Relaxed structures: Sr3Ru2O7

In Sr3Ru2O7, every O atom was replaced by S or Se. Each began in the structure of Sr3Ru2O7, and the atoms and the lattice relaxed within its symmetry.

Sr3Ru2O7 (I4/mmm), spin-polarized, unstable to distortion according to a learned potential, relaxed in r2SCAN (VASP):
{"group": "I4/mmm", "cell": {"a": 3.945, "c": 20.341}, "sites": [["O", "2b", 0, 0, 0.5], ["O", "4e", 0, 0, 0.3044], ["O", "8g", 0, 0.5, 0.0963], ["Ru", "4e", 0, 0, 0.4026], ["Sr", "2a", 0, 0, 0], ["Sr", "4e", 0, 0, 0.1839]]}

Sr3Ru2S7 (I4/mmm), unstable to distortion according to a learned potential, relaxed in PBEsol (VASP):
{"group": "I4/mmm", "cell": {"a": 4.424, "c": 25.329}, "sites": [["Ru", "4e", 0, 0, 0.386], ["S", "2b", 0, 0, 0.5], ["S", "4e", 0, 0, 0.2962], ["S", "8g", 0, 0.5, 0.0889], ["Sr", "2a", 0, 0, 0], ["Sr", "4e", 0, 0, 0.1788]]}

Sr3Ru2Se7 (I4/mmm), unstable to distortion according to a learned potential, relaxed in PBEsol (VASP):
{"group": "I4/mmm", "cell": {"a": 4.626, "c": 26.497}, "sites": [["Ru", "4e", 0, 0, 0.383], ["Se", "2b", 0, 0, 0.5], ["Se", "4e", 0, 0, 0.2937], ["Se", "8g", 0, 0.5, 0.0873], ["Sr", "2a", 0, 0, 0], ["Sr", "4e", 0, 0, 0.1747]]}
